Tetragonal Zr4Ti4Si3Ge from first principles

This crystal was derived from ZrTiSi (P4/nmm) by replacing 25% of the Si by Ge in an ordered pattern.

Method
The geometry is from r2SCAN (our DFT code, 500 eV cutoff) under symmetry constraints. Values from the hybrid HISS (our DFT code), PBEsol (our DFT code) and the machine-learned potential PET-OMAD-S follow a separate relaxation.

Computing times, on virtual CPUs of a shared AMD EPYC server
Method | k-points | One run
r2SCAN (our DFT code) | 6×6×6 | 72 s on 1 CPU
PBEsol (our DFT code) | 6×6×6 | 39 s on 1 CPU
MS1 (VASP) | 6×6×6 | not given
r2SCAN+D3(BJ) (our DFT code) | 6×6×6 | 62 s on 1 CPU
HISS (our DFT code) | 6×6×6 | 76 s on 8 CPUs
PET-OMAD-S | n/a | under 1 s on 1 CPU
PBEsol+DMFT (w2dynamics) | 6×6×6 | not given
One run is the wall time to compute the 12-atom cell from scratch, at fixed geometry with those k-points, plus any analysis of its bands, orbitals and charges, which differs between methods. DMFT's k-points and times are for primitive cells, which can have fewer atoms, and one run covers its bands and all the iterations of its loop.

HISS tends to make a metal's bands too wide and its moments too large, so a GGA is often nearer to measurement. HISS is a doubly range-separated hybrid on PBE, with exact exchange only at middle range. The density of states is a broadened average over interpolated bands, and can be 20% or more from the value at the Fermi level itself. The k-mesh alone can make changes of about 3% in the density of states, so its trend here is hardly resolved.

Structure
The crystal is tetragonal (I4mm). Its primitive cell in POSCAR format:
Zr4Ti4Si3Ge
1.0
-3.8077 3.8077 0
-3.8077 -3.8077 0
3.8077 0 7.345
Ge Si Ti Zr
1 3 4 4
Direct
0.1206 0.1206 0.7412
0.6212 0.6212 0.7425
0.3788 0.8788 0.2576
0.8788 0.3788 0.2576
0.9997 0.9997 0.0019
0.5021 0.5021 0.0019
0.9997 0.5021 0.0019
0.5021 0.9997 0.0019
0.9264 0.9264 0.3528
0.4282 0.4282 0.3565
0.571 0.071 0.6421
0.071 0.571 0.6421

Stability
At 0 K, r2SCAN finds no imaginary vibration at the zone centre.

Properties
Formation energy (eV/atom): r2SCAN gives −0.825, PBEsol gives −0.831, PET-OMAD-S gives −0.839
Volume per atom (Å³): r2SCAN gives 17.75, HISS gives 17.54, PBEsol gives 17.27, PET-OMAD-S gives 17.33
Bulk modulus (GPa): PBEsol gives 140, PET-OMAD-S gives 122
Density of states within 0.4 eV of E_F (states/eV per atom): r2SCAN gives 0.77, HISS gives 0.57, PBEsol gives 0.83

It has no band gap in r2SCAN, and the states at the Fermi level are mainly Ti d and Zr d. It has none in HISS either. Dynamical mean-field theory (PBEsol+DMFT in w2dynamics; U = 3.7 eV and J = 0.57 eV on Ti d) describes the paramagnet at 600 K. Such results depend on U and J. The paramagnet is a Fermi liquid. It has a mass enhancement of 1.3 and no large unscreened d moment.